Relaxed structures: Ba3ZnN2O

In Ba3ZnN2O, every Ba atom was replaced by Ca or Sr. Each began in the structure of Ba3ZnN2O, and the atoms and the lattice relaxed within its symmetry.

Ba3ZnN2O (P4/mmm), relaxed in r2SCAN (VASP):
{"group": "P4/mmm", "cell": {"a": 4.105, "c": 9.178}, "sites": [["Ba", "1a", 0, 0, 0], ["Ba", "2h", 0.5, 0.5, 0.2815], ["N", "2g", 0, 0, 0.3004], ["O", "1c", 0.5, 0.5, 0], ["Zn", "1b", 0, 0, 0.5]]}

Ba3ZnN2O (P4/mmm), relaxed in PBEsol (VASP):
{"group": "P4/mmm", "cell": {"a": 4.059, "c": 9.092}, "sites": [["Ba", "1a", 0, 0, 0], ["Ba", "2h", 0.5, 0.5, 0.2814], ["N", "2g", 0, 0, 0.299], ["O", "1c", 0.5, 0.5, 0], ["Zn", "1b", 0, 0, 0.5]]}

Ba3ZnN2O (P4/mmm), relaxed in vdW-DF3-opt1 (Quantum ESPRESSO):
{"group": "P4/mmm", "cell": {"a": 4.072, "c": 9.148}, "sites": [["Ba", "1a", 0, 0, 0], ["Ba", "2h", 0.5, 0.5, 0.2828], ["N", "2g", 0, 0, 0.3], ["O", "1c", 0.5, 0.5, 0], ["Zn", "1b", 0, 0, 0.5]]}

Ba3ZnN2O (P4/mmm), relaxed in vdW-DF2 (SIESTA):
{"group": "P4/mmm", "cell": {"a": 4.204, "c": 9.488}, "sites": [["Ba", "1a", 0, 0, 0], ["Ba", "2h", 0.5, 0.5, 0.2813], ["N", "2g", 0, 0, 0.2994], ["O", "1c", 0.5, 0.5, 0], ["Zn", "1b", 0, 0, 0.5]]}

Ca3ZnN2O (P4/mmm), relaxed in r2SCAN (VASP):
{"group": "P4/mmm", "cell": {"a": 3.533, "c": 8.634}, "sites": [["Ca", "1a", 0, 0, 0], ["Ca", "2h", 0.5, 0.5, 0.2662], ["N", "2g", 0, 0, 0.2878], ["O", "1c", 0.5, 0.5, 0], ["Zn", "1b", 0, 0, 0.5]]}

Ca3ZnN2O (P4/mmm), relaxed in PBEsol (VASP):
{"group": "P4/mmm", "cell": {"a": 3.507, "c": 8.566}, "sites": [["Ca", "1a", 0, 0, 0], ["Ca", "2h", 0.5, 0.5, 0.266], ["N", "2g", 0, 0, 0.2866], ["O", "1c", 0.5, 0.5, 0], ["Zn", "1b", 0, 0, 0.5]]}

Ca3ZnN2O (P4/mmm), relaxed in vdW-DF3-opt1 (Quantum ESPRESSO):
{"group": "P4/mmm", "cell": {"a": 3.499, "c": 8.56}, "sites": [["Ca", "1a", 0, 0, 0], ["Ca", "2h", 0.5, 0.5, 0.266], ["N", "2g", 0, 0, 0.2862], ["O", "1c", 0.5, 0.5, 0], ["Zn", "1b", 0, 0, 0.5]]}

Ca3ZnN2O (P4/mmm), relaxed in vdW-DF2 (SIESTA):
{"group": "P4/mmm", "cell": {"a": 3.595, "c": 8.851}, "sites": [["Ca", "1a", 0, 0, 0], ["Ca", "2h", 0.5, 0.5, 0.2639], ["N", "2g", 0, 0, 0.2857], ["O", "1c", 0.5, 0.5, 0], ["Zn", "1b", 0, 0, 0.5]]}

Sr3ZnN2O (P4/mmm), relaxed in r2SCAN (VASP) (doubtful: two programs disagree under PBEsol):
{"group": "P4/mmm", "cell": {"a": 3.807, "c": 8.933}, "sites": [["N", "2g", 0, 0, 0.2949], ["O", "1c", 0.5, 0.5, 0], ["Sr", "1a", 0, 0, 0], ["Sr", "2h", 0.5, 0.5, 0.2751], ["Zn", "1b", 0, 0, 0.5]]}

Sr3ZnN2O (P4/mmm), relaxed in PBEsol (VASP) (doubtful: two programs disagree under PBEsol):
{"group": "P4/mmm", "cell": {"a": 3.777, "c": 8.866}, "sites": [["N", "2g", 0, 0, 0.2938], ["O", "1c", 0.5, 0.5, 0], ["Sr", "1a", 0, 0, 0], ["Sr", "2h", 0.5, 0.5, 0.2751], ["Zn", "1b", 0, 0, 0.5]]}

Sr3ZnN2O (P4/mmm), relaxed in vdW-DF3-opt1 (Quantum ESPRESSO):
{"group": "P4/mmm", "cell": {"a": 3.77, "c": 8.862}, "sites": [["N", "2g", 0, 0, 0.2935], ["O", "1c", 0.5, 0.5, 0], ["Sr", "1a", 0, 0, 0], ["Sr", "2h", 0.5, 0.5, 0.2752], ["Zn", "1b", 0, 0, 0.5]]}

Sr3ZnN2O (P4/mmm), relaxed in vdW-DF2 (SIESTA):
{"group": "P4/mmm", "cell": {"a": 3.881, "c": 9.186}, "sites": [["N", "2g", 0, 0, 0.2932], ["O", "1c", 0.5, 0.5, 0], ["Sr", "1a", 0, 0, 0], ["Sr", "2h", 0.5, 0.5, 0.2733], ["Zn", "1b", 0, 0, 0.5]]}

Sr3ZnN2O (P4/mmm), held on the lattice of Ba3ZnN2O, relaxed in r2SCAN (VASP):
{"group": "P4/mmm", "cell": {"a": 4.105, "c": 9.179}, "sites": [["N", "2g", 0, 0, 0.2958], ["O", "1c", 0.5, 0.5, 0], ["Sr", "1a", 0, 0, 0], ["Sr", "2h", 0.5, 0.5, 0.2705], ["Zn", "1b", 0, 0, 0.5]]}

Sr3ZnN2O (P4/mmm), held on the lattice of Ba3ZnN2O, relaxed in PBEsol (VASP):
{"group": "P4/mmm", "cell": {"a": 4.059, "c": 9.092}, "sites": [["N", "2g", 0, 0, 0.2946], ["O", "1c", 0.5, 0.5, 0], ["Sr", "1a", 0, 0, 0], ["Sr", "2h", 0.5, 0.5, 0.2704], ["Zn", "1b", 0, 0, 0.5]]}

Sr3ZnN2O (P4/mmm), held on the lattice of Ba3ZnN2O, relaxed in vdW-DF3-opt1 (Quantum ESPRESSO):
{"group": "P4/mmm", "cell": {"a": 4.072, "c": 9.148}, "sites": [["N", "2g", 0, 0, 0.2948], ["O", "1c", 0.5, 0.5, 0], ["Sr", "1a", 0, 0, 0], ["Sr", "2h", 0.5, 0.5, 0.2702], ["Zn", "1b", 0, 0, 0.5]]}

Sr3ZnN2O (P4/mmm), held on the lattice of Ba3ZnN2O, relaxed in vdW-DF2 (SIESTA):
{"group": "P4/mmm", "cell": {"a": 4.204, "c": 9.488}, "sites": [["N", "2g", 0, 0, 0.2935], ["O", "1c", 0.5, 0.5, 0], ["Sr", "1a", 0, 0, 0], ["Sr", "2h", 0.5, 0.5, 0.2683], ["Zn", "1b", 0, 0, 0.5]]}
